Crystal record: NaPd2H (Fd-3m)

This crystal was built from CsPd2H (Fd-3m) by replacing Cs by Na.

r2SCAN: meta-GGA DFT (VASP), gave the structure
PBEsol: plane-wave DFT (Quantum ESPRESSO), relaxed for itself

Computing times, on virtual CPUs of a shared Intel Xeon server
Method | k-points | One run
r2SCAN (VASP) | 5×5×5 | not given
PBEsol (Quantum ESPRESSO) | 5×5×5 | 1.9 min on 1 CPU
rSCAN (GPAW) | 5×5×5 | not given
mBEEF (VASP) | 5×5×5 | not given
One run is the wall time to compute the 8-atom cell from scratch, at fixed geometry with those k-points, plus any analysis of its bands, orbitals and charges, which differs between methods.

In a related crystal, the electron mobility at 300 K (mean over directions) still moved with a denser mesh of phonons and another sample of states. A mobility here is the drift mobility that phonons alone allow, with no impurities, defects or alloy disorder; a Hall mobility can be 0.6 to 2 times that. It is from the Boltzmann equation at the r2SCAN geometry, with bands fitted to a separate HSE06 run and spin–orbit coupling added. The phonons and couplings are PBEsol's, as the program for them takes no meta-GGA. The phonons are adjusted to match the speeds of sound and zone-centre vibrations of r2SCAN (VASP), and PBEsol's permittivity is lowered by a rule tuned to measured ones. In tests with r2SCAN the mobility was 0.7 to 1.2 times the highest measured one for the purest crystals (Si, Ge, GaAs and InP). Across 33 crystals this ratio was typically 1.3, as it was with PBEsol, and between 0.8 and 5 in four cases out of five. A change of under about 10% can be numerical. A review of the runs doubts the hole mobility at 300 K (mean over directions) from r2SCAN (VASP), as the result may have an error that comes from the set-up or the analysis.

The crystal is cubic (Fd-3m). Its primitive cell in POSCAR format:
NaPd2H
1.0
0 3.9904 3.9904
3.9904 0 3.9904
3.9904 3.9904 0
H Pd Na
2 4 2
Direct
0 0 0
0.25 0.25 0.25
0.125 0.125 0.125
0.625 0.125 0.125
0.125 0.125 0.625
0.125 0.625 0.125
0.75 0.75 0.75
0.5 0.5 0.5

At 0 K, r2SCAN finds no imaginary vibration at the zone centre.

Property | Method and value
Formation energy (eV/atom) | r2SCAN gives −0.193, PBEsol gives −0.145
Volume per atom (Å³) | r2SCAN gives 15.88, PBEsol gives 15.59
Electron mobility at 300 K (mean over directions), in cm²/(V s) | r2SCAN gives 130.9
Hole mobility at 300 K (mean over directions), in cm²/(V s) | r2SCAN gives 27.8

It has no band gap in r2SCAN. The hybrid PBEsol0 in the program VASP has no result, as it ends with partly filled bands, in which exact exchange at long range can trap a run.